Relaxed structures: Ti2Mo5

The amount of Ta in Ti2Mo5 was varied, by putting it in place of one Mo atom (next to 6 Mo and 2 Ti) in cells of 28, 14 and 7 atoms. In each cell the atoms and the lattice relaxed.

Ta substituting for Mo (next to 6 Mo and 2 Ti) in Ti2Mo5 (Fmmm), 5% Ta, relaxed in PBEsol (VASP):
28
Lattice="-3.1309 4.51 -0.0005 -3.1309 -4.51 0.0005 0 -2.2567 15.3267" pbc="T T T"
Ti -4.753 -2.255 2.101
Ti -1.509 -2.255 2.101
Ti -3.131 -4.489 2.167
Ti -3.131 -0.021 2.166
Ta -3.131 -2.254 4.387
Mo -4.696 0 4.397
Mo -1.566 0 4.397
Mo -3.131 2.255 4.383
Mo -3.131 -4.505 6.579
Mo -4.706 -2.255 6.605
Mo -1.556 -2.255 6.605
Mo -3.131 -0.006 6.576
Mo -3.131 -2.254 8.779
Mo -4.696 -0.001 8.781
Mo -1.566 -0.001 8.781
Mo -3.131 2.252 8.768
Mo -3.131 -4.514 10.938
Mo -4.697 -2.257 10.947
Mo -1.565 -2.257 10.947
Mo -3.131 0 10.946
Ti -3.131 -2.261 13.146
Ti -4.702 -0.002 13.167
Ti -1.56 -0.002 13.167
Ti -3.131 2.256 13.153
Mo -3.131 -4.512 15.309
Mo -4.697 -2.257 15.315
Mo -1.565 -2.257 15.315
Mo -3.131 -0.002 15.306

Ta substituting for Mo (next to 6 Mo and 2 Ti) in Ti2Mo5 (Fmmm), 10% Ta, relaxed in PBEsol (VASP):
14
Lattice="-3.1407 0 0 0 4.5108 0 0 -2.2554 -15.3698" pbc="T T T"
Ti -1.57 0 -13.332
Ti 0 2.255 -13.187
Ta 0 0 -10.973
Mo -1.57 2.255 -10.951
Mo 0 2.255 -8.761
Mo -1.57 0 -8.71
Mo 0 0 -6.559
Mo -1.57 2.255 -6.546
Mo -1.57 0 -4.38
Mo 0 2.255 -4.392
Ti 0 0 -2.196
Ti -1.57 2.255 -2.166
Mo -1.57 0 -0.024
Mo 0 2.255 -0.042

Ta substituting for Mo (next to 6 Mo and 2 Ti) in Ti2Mo5 (Fmmm), 20% Ta, relaxed in PBEsol (VASP):
7
Lattice="1.5755 2.2759 0 -1.5755 2.2759 0 1.5755 0 15.3618" pbc="T T T"
Ti 1.575 2.276 2.054
Ta 0 2.276 4.418
Mo 1.575 2.276 6.672
Mo 0 2.276 8.835
Mo 1.575 2.276 10.983
Ti 0 2.276 13.178
Mo 1.575 2.276 15.307
